Relaxed structures from a DFT study of interstitial F in Dy2O3 (Ia-3)

They can include metastable forms and reference structures, such as a clean host or a free molecule. Learned potentials proposed many of the starting structures, and made any amorphous part.

A periodic cell (Dy32FO48, net moment 1 μB), relaxed in DD-RSH-CAM:
81
Lattice="0 0 -10.5989 0 10.5989 0 10.5989 0 0" pbc="T T T"
Dy 0.105 0.1 -10.497
Dy 2.585 2.942 -10.527
O 3.948 1.379 -9.633
O 6.794 3.935 -9.57
O 1.492 6.679 -9.58
O 9.139 9.257 -9.556
O 9.447 1.537 -9.214
O 0.971 3.942 -9.217
O 6.332 6.804 -9.235
O 4.268 9.12 -9.247
O 6.677 1.029 -9.12
O 3.908 4.241 -9.092
O 9.207 6.355 -9.116
O 1.413 9.447 -9.058
F 1.457 1.425 -8.997
Dy 5.321 2.647 -8.32
Dy 10.594 7.935 -8.291
Dy 3.051 0.003 -8.062
Dy 8.274 0.002 -7.964
Dy 2.295 5.32 -7.966
Dy 7.6 5.303 -7.969
Dy 10.584 2.68 -7.659
Dy 5.289 7.948 -7.617
O 9.223 4.264 -6.816
O 3.924 6.355 -6.795
O 6.659 9.545 -6.802
O 4.225 1.506 -6.706
O 6.339 3.808 -6.677
O 1.041 6.787 -6.667
O 9.529 9.089 -6.658
O 1.358 0.966 -6.647
O 9.116 1.369 -6.354
O 1.5 3.901 -6.369
O 6.784 6.667 -6.355
O 3.795 9.24 -6.363
Dy 5.301 0.002 -5.316
Dy 2.726 2.371 -5.287
Dy 7.943 2.99 -5.32
Dy 0.002 5.295 -5.304
Dy 5.296 5.308 -5.308
Dy 2.641 7.616 -5.308
Dy 7.918 8.263 -5.303
Dy 10.47 10.536 -5.218
O 6.81 1.367 -4.264
O 9.103 6.663 -4.263
O 1.456 9.216 -4.257
O 3.811 3.94 -4.241
O 1.057 1.496 -4.047
O 9.545 3.797 -3.952
O 4.245 6.795 -3.933
O 6.331 9.105 -3.941
O 3.942 1.064 -3.816
O 6.665 4.253 -3.812
O 1.368 6.336 -3.793
O 9.197 9.509 -3.776
Dy 5.308 2.653 -2.971
Dy 0.003 7.936 -2.961
Dy 8.281 5.298 -2.659
Dy 2.323 10.583 -2.679
Dy 7.618 0 -2.64
Dy 2.982 5.287 -2.626
Dy 0.001 2.655 -2.341
Dy 5.302 7.936 -2.319
O 9.266 1.041 -1.493
O 1.363 4.242 -1.492
O 6.665 6.331 -1.494
O 3.934 9.542 -1.528
O 6.369 1.489 -1.397
O 4.235 3.783 -1.356
O 9.522 6.808 -1.385
O 1.049 9.129 -1.353
O 1.523 1.388 -1.17
O 9.108 3.923 -1.082
O 3.8 6.665 -1.054
O 6.813 9.213 -1.079
Dy 7.95 2.318 -0.022
Dy 5.278 5.29 -0.002
Dy 10.589 5.325 -0.024
Dy 7.953 7.627 0
Dy 2.645 8.28 -0.017
Dy 5.335 10.592 -0.037

A periodic cell (Dy32FO48, charge +1), relaxed in DD-RSH-CAM:
81
Lattice="0 0 -10.5989 0 10.5989 0 10.5989 0 0" pbc="T T T"
Dy 7.939 7.607 -10.597
O 3.832 1.363 -9.601
O 6.793 3.914 -9.561
O 1.487 6.676 -9.554
O 9.11 9.222 -9.535
O 1.015 3.829 -9.263
O 4.29 9.083 -9.269
O 9.541 1.483 -9.243
O 6.327 6.792 -9.239
O 1.422 9.537 -9.182
O 6.67 1.029 -9.105
O 3.911 4.239 -9.113
O 9.222 6.346 -9.094
Dy 5.293 2.648 -8.302
Dy 10.598 7.949 -8.281
Dy 3.116 10.521 -8.072
Dy 2.299 5.295 -7.964
Dy 7.561 5.319 -7.97
Dy 8.289 10.585 -7.939
Dy 10.416 2.828 -7.705
Dy 5.291 7.923 -7.612
F 0.925 0.042 -7.051
O 1.472 1.352 -7.104
O 9.158 4.328 -6.776
O 3.901 6.341 -6.798
O 6.651 9.543 -6.801
O 4.203 1.483 -6.69
O 6.314 3.802 -6.677
O 1.033 6.774 -6.673
O 9.501 9.083 -6.609
O 9.139 1.407 -6.358
O 1.447 3.867 -6.398
O 6.755 6.663 -6.352
O 3.793 9.223 -6.376
Dy 2.695 2.367 -5.251
Dy 7.915 3.005 -5.294
Dy 5.274 5.307 -5.308
Dy 10.587 5.297 -5.284
Dy 2.618 7.623 -5.313
Dy 7.894 8.239 -5.292
Dy 5.289 10.593 -5.311
Dy 10.372 10.586 -5.074
O 6.795 1.362 -4.269
O 3.789 3.935 -4.253
O 9.086 6.643 -4.252
O 1.42 9.248 -4.276
O 1.042 1.501 -3.989
O 9.536 3.787 -3.933
O 4.226 6.803 -3.941
O 6.308 9.102 -3.933
O 3.923 1.061 -3.81
O 6.649 4.254 -3.809
O 1.365 6.341 -3.808
O 9.148 9.481 -3.726
Dy 5.299 2.655 -2.984
Dy 10.585 7.902 -2.976
Dy 2.306 10.589 -2.664
Dy 2.981 5.303 -2.646
Dy 8.269 5.284 -2.644
Dy 7.556 10.59 -2.632
Dy 10.591 2.66 -2.315
Dy 5.29 7.929 -2.318
O 9.221 1.034 -1.532
O 1.363 4.255 -1.51
O 6.663 6.335 -1.496
O 3.924 9.545 -1.525
O 6.339 1.501 -1.384
O 4.239 3.793 -1.381
O 9.528 6.79 -1.373
O 1.042 9.088 -1.403
O 1.488 1.365 -1.077
O 3.799 6.652 -1.059
O 9.104 3.916 -1.047
O 6.788 9.214 -1.049
Dy 7.939 2.298 -0.015
Dy 2.637 2.984 -0.013
Dy 5.288 5.286 -0.012
Dy 10.594 5.323 -0.022
Dy 2.642 8.269 -0.041
Dy 5.315 10.597 -0.041
Dy 10.597 10.582 -0.025

A periodic cell (Dy32FO48, net moment 1 μB), relaxed in DD-RSH-CAM:
81
Lattice="0 0 -10.5989 0 10.5989 0 10.5989 0 0" pbc="T T T"
Dy 5.3 5.304 -10.596
Dy 10.594 5.3 -10.587
Dy 7.965 7.619 -10.597
Dy 0.017 0.04 -10.539
O 3.823 1.359 -9.582
O 1.499 6.654 -9.563
O 9.115 9.244 -9.56
O 6.782 3.933 -9.547
O 9.473 1.616 -9.282
O 4.309 9.074 -9.268
O 1.035 3.79 -9.218
O 6.359 6.796 -9.23
O 1.513 9.486 -9.225
O 6.663 1.031 -9.098
O 3.923 4.248 -9.104
O 9.242 6.371 -9.087
Dy 5.295 2.645 -8.289
Dy 0.019 8.011 -8.276
Dy 2.296 5.291 -7.953
Dy 7.606 5.309 -7.96
Dy 3.074 10.528 -8.042
Dy 8.312 10.596 -7.926
F 0.076 0.034 -7.708
Dy 10.521 2.67 -7.63
Dy 5.306 7.935 -7.614
O 1.522 1.15 -6.823
O 9.213 4.263 -6.804
O 3.922 6.332 -6.798
O 6.642 9.562 -6.791
O 4.179 1.514 -6.671
O 6.332 3.797 -6.669
O 1.058 6.799 -6.68
O 9.417 8.906 -6.59
O 3.799 9.217 -6.37
O 9.066 1.395 -6.282
O 1.47 3.906 -6.339
O 6.766 6.645 -6.349
Dy 5.281 0.014 -5.304
Dy 7.934 3.006 -5.282
Dy 5.292 5.297 -5.305
Dy 10.585 5.316 -5.305
Dy 2.649 7.603 -5.308
Dy 7.876 8.236 -5.261
Dy 10.529 10.526 -5.332
Dy 2.679 2.381 -5.21
O 6.774 1.386 -4.253
O 1.475 9.224 -4.288
O 3.797 3.94 -4.229
O 9.086 6.658 -4.23
O 1.02 1.479 -3.978
O 9.551 3.815 -3.928
O 4.253 6.794 -3.934
O 6.295 9.139 -3.915
O 3.917 1.074 -3.788
O 6.657 4.265 -3.787
O 1.369 6.35 -3.804
O 9.217 9.555 -3.818
Dy 5.306 2.654 -2.969
Dy 10.584 7.948 -2.99
Dy 2.28 0 -2.667
Dy 7.612 0.006 -2.658
Dy 2.98 5.307 -2.635
Dy 8.288 5.3 -2.635
Dy 10.589 2.642 -2.32
Dy 5.306 7.945 -2.312
O 9.234 1.038 -1.499
O 1.369 4.249 -1.495
O 6.679 6.349 -1.485
O 3.921 9.547 -1.528
O 6.338 1.484 -1.391
O 4.251 3.804 -1.364
O 9.559 6.794 -1.364
O 1.022 9.124 -1.396
O 1.497 1.381 -1.058
O 9.102 3.928 -1.057
O 3.822 6.649 -1.069
O 6.811 9.223 -1.063
Dy 2.65 8.265 -0.059
Dy 7.923 2.331 -0.021
Dy 2.647 2.99 -0.001
Dy 5.323 10.589 -0.03

A periodic cell (Dy32FO48, charge +1), relaxed in HSE06:
81
Lattice="0 0 -10.5989 0 10.5989 0 10.5989 0 0" pbc="T T T"
Dy 7.94 7.609 -10.596
O 3.825 1.363 -9.604
O 6.796 3.918 -9.562
O 1.489 6.678 -9.556
O 9.111 9.227 -9.539
O 9.539 1.496 -9.253
O 1.017 3.829 -9.266
O 4.288 9.08 -9.269
O 6.325 6.795 -9.24
O 1.418 9.538 -9.193
O 6.669 1.03 -9.106
O 3.915 4.241 -9.112
O 9.224 6.346 -9.091
Dy 5.294 2.644 -8.303
Dy 0 7.954 -8.282
Dy 3.112 10.519 -8.071
Dy 2.302 5.296 -7.965
Dy 7.56 5.32 -7.968
Dy 8.29 10.591 -7.941
Dy 10.425 2.821 -7.707
Dy 5.292 7.928 -7.611
O 1.466 1.322 -7.088
F 0.927 10.59 -7.022
O 9.16 4.33 -6.778
O 3.903 6.34 -6.8
O 6.653 9.548 -6.805
O 4.213 1.481 -6.689
O 6.309 3.8 -6.676
O 1.032 6.777 -6.673
O 9.505 9.083 -6.603
O 9.138 1.409 -6.355
O 1.453 3.861 -6.398
O 6.757 6.663 -6.35
O 3.792 9.223 -6.371
Dy 2.697 2.356 -5.253
Dy 7.913 3.009 -5.296
Dy 5.275 5.309 -5.307
Dy 10.592 5.293 -5.287
Dy 2.618 7.626 -5.311
Dy 7.896 8.24 -5.293
Dy 5.29 10.594 -5.314
Dy 10.357 10.595 -5.051
O 6.8 1.362 -4.272
O 3.786 3.933 -4.258
O 9.085 6.64 -4.258
O 1.416 9.25 -4.276
O 1.039 1.508 -3.986
O 9.537 3.785 -3.936
O 4.229 6.805 -3.943
O 6.303 9.1 -3.938
O 3.927 1.056 -3.808
O 6.647 4.257 -3.805
O 1.364 6.336 -3.809
O 9.14 9.477 -3.713
Dy 5.298 2.652 -2.985
Dy 10.587 7.901 -2.98
Dy 2.306 10.59 -2.668
Dy 2.983 5.305 -2.648
Dy 8.271 5.287 -2.645
Dy 7.548 10.591 -2.629
Dy 10.593 2.665 -2.313
Dy 5.29 7.931 -2.32
O 9.22 1.036 -1.543
O 1.364 4.263 -1.512
O 6.663 6.335 -1.498
O 3.924 9.548 -1.528
O 6.333 1.502 -1.38
O 4.243 3.794 -1.382
O 9.531 6.795 -1.371
O 1.038 9.088 -1.406
O 1.492 1.365 -1.078
O 3.799 6.652 -1.057
O 9.103 3.922 -1.046
O 6.787 9.215 -1.045
Dy 7.94 2.303 -0.019
Dy 2.638 2.986 -0.016
Dy 5.29 5.287 -0.012
Dy 10.595 5.326 -0.022
Dy 2.64 8.273 -0.045
Dy 5.312 10.595 -0.034
Dy 10.594 10.586 -0.033
